Relaxed structures: SnSi4Ge5

A uniaxial stress strained SnSi4Ge5 along [001]. Positive strain is tensile. The atoms and the rest of the lattice relaxed, so that the only stress is the imposed one.

SnSi4Ge5 (I-4), -1% uniaxial strain along [001], relaxed in r2SCAN (VASP):
{"group": "I-4", "cell": {"a": 8.953, "c": 5.599}, "sites": [["Ge", "2c", 0, 0.5, 0.25], ["Ge", "8g", 0.107, 0.7881, 0.7285], ["Si", "8g", 0.0999, 0.3045, 0.5013], ["Sn", "2a", 0, 0, 0]]}

SnSi4Ge5 (I-4), -1% uniaxial strain along [001], relaxed in PBEsol (GPAW):
{"group": "I-4", "cell": {"a": 8.966, "c": 5.605}, "sites": [["Ge", "2c", 0, 0.5, 0.25], ["Ge", "8g", 0.1067, 0.7885, 0.7288], ["Si", "8g", 0.1001, 0.3046, 0.501], ["Sn", "2a", 0, 0, 0]]}

SnSi4Ge5 (I-4), -0.5% uniaxial strain along [001], relaxed in r2SCAN (VASP):
{"group": "I-4", "cell": {"a": 8.941, "c": 5.627}, "sites": [["Ge", "2c", 0, 0.5, 0.25], ["Ge", "8g", 0.107, 0.7882, 0.7285], ["Si", "8g", 0.1, 0.3046, 0.5013], ["Sn", "2a", 0, 0, 0]]}

SnSi4Ge5 (I-4), -0.5% uniaxial strain along [001], relaxed in PBEsol (GPAW):
{"group": "I-4", "cell": {"a": 8.952, "c": 5.634}, "sites": [["Ge", "2c", 0, 0.5, 0.25], ["Ge", "8g", 0.1067, 0.7885, 0.7289], ["Si", "8g", 0.1002, 0.3047, 0.5011], ["Sn", "2a", 0, 0, 0]]}

SnSi4Ge5 (I-4), +0.5% uniaxial strain along [001], relaxed in r2SCAN (VASP):
{"group": "I-4", "cell": {"a": 8.917, "c": 5.684}, "sites": [["Ge", "2c", 0, 0.5, 0.25], ["Ge", "8g", 0.107, 0.7882, 0.7286], ["Si", "8g", 0.1, 0.3047, 0.5014], ["Sn", "2a", 0, 0, 0]]}

SnSi4Ge5 (I-4), +0.5% uniaxial strain along [001], relaxed in PBEsol (GPAW):
{"group": "I-4", "cell": {"a": 8.927, "c": 5.69}, "sites": [["Ge", "2c", 0, 0.5, 0.25], ["Ge", "8g", 0.1067, 0.7885, 0.7289], ["Si", "8g", 0.1003, 0.3048, 0.5011], ["Sn", "2a", 0, 0, 0]]}

SnSi4Ge5 (I-4), +1% uniaxial strain along [001], relaxed in r2SCAN (VASP):
{"group": "I-4", "cell": {"a": 8.906, "c": 5.712}, "sites": [["Ge", "2c", 0, 0.5, 0.25], ["Ge", "8g", 0.107, 0.7882, 0.7287], ["Si", "8g", 0.1001, 0.3047, 0.5015], ["Sn", "2a", 0, 0, 0]]}

SnSi4Ge5 (I-4), +1% uniaxial strain along [001], relaxed in PBEsol (GPAW):
{"group": "I-4", "cell": {"a": 8.914, "c": 5.719}, "sites": [["Ge", "2c", 0, 0.5, 0.25], ["Ge", "8g", 0.1067, 0.7885, 0.729], ["Si", "8g", 0.1003, 0.3048, 0.5012], ["Sn", "2a", 0, 0, 0]]}

SnSi4Ge5 (I-4), +1% uniaxial strain along [001], other dimensions held, relaxed in r2SCAN (VASP):
{"group": "I-4", "cell": {"a": 8.929, "c": 5.712}, "sites": [["Ge", "2c", 0, 0.5, 0.25], ["Ge", "8g", 0.107, 0.7882, 0.7287], ["Si", "8g", 0.1001, 0.3046, 0.5015], ["Sn", "2a", 0, 0, 0]]}

SnSi4Ge5 (I-4), +1% uniaxial strain along [001], other dimensions held, relaxed in PBEsol (GPAW):
{"group": "I-4", "cell": {"a": 8.939, "c": 5.719}, "sites": [["Ge", "2c", 0, 0.5, 0.25], ["Ge", "8g", 0.1067, 0.7885, 0.7291], ["Si", "8g", 0.1002, 0.3048, 0.5012], ["Sn", "2a", 0, 0, 0]]}
